Crystal record: ScYN2 (Pmm2)

This crystal was modelled from ScInN2 (Pmm2; itself made from ScN by substitution) by replacing In by Y.

How was it computed?
We optimised the atoms and lattice with plane-wave PBEsol in our DFT code, keeping the symmetry. We then ran the hybrid HSE06 (our DFT code) on the result. For comparison we relaxed it with the machine-learned potential PET-OMat-S.

Computing times, on virtual CPUs of a shared AMD EPYC server
Method | k-points | One run
PBEsol (our DFT code) | 8×6×3 | 45 s on 1 CPU
r2SCAN (our DFT code) | 8×6×3 | 73 s on 1 CPU
TASK (VASP) | 8×6×3 | not given
HSE06 (our DFT code) | 5×3×2 | 59 s on 1 CPU
HISS (our DFT code) | 5×3×2 | 74 s on 1 CPU
PET-OMat-S | n/a | under 1 s on 1 CPU
One run is the wall time to compute the 12-atom cell from scratch, at fixed geometry with those k-points, plus any analysis of its bands, orbitals and charges, which differs between methods.

Where are the atoms?
data_ScYN2
_symmetry_space_group_name_H-M 'Pmm2'
_symmetry_Int_Tables_number 25
_cell_length_a 3.295
_cell_length_b 4.69
_cell_length_c 9.913
_cell_angle_alpha 90
_cell_angle_beta 90
_cell_angle_gamma 90
loop_
_atom_site_label
_atom_site_fract_x
_atom_site_fract_y
_atom_site_fract_z
N1 0 0.5 0.3441
N2 0 0.5 0.6573
N3 0.5 0 0.8316
N4 0 0.5 0.998
N5 0.5 0 0.1575
N6 0.5 0 0.5112
Sc1 0 0 0.9963
Sc2 0.5 0.5 0.5051
Sc3 0 0 0.6653
Y1 0 0 0.3391
Y2 0.5 0.5 0.829
Y3 0.5 0.5 0.1655

What does the calculation predict?
Property | PBEsol | HSE06 | PET-OMat-S
Band gap (eV) | 0.00 | 0.94 | n/a
Formation energy (eV/atom) | −1.894 | n/a | −1.820
Volume per atom (Å³) | 12.77 | n/a | 13.17
Bulk modulus (GPa) | 187 | n/a | 170
Shear modulus (GPa) | 138 | n/a | 128

It has no band gap in PBEsol. The hybrid HISS in our DFT code disagrees on the band gap, giving 1.49 eV.

What is known of its stability?
At 0 K, PBEsol finds no imaginary vibration at the zone centre.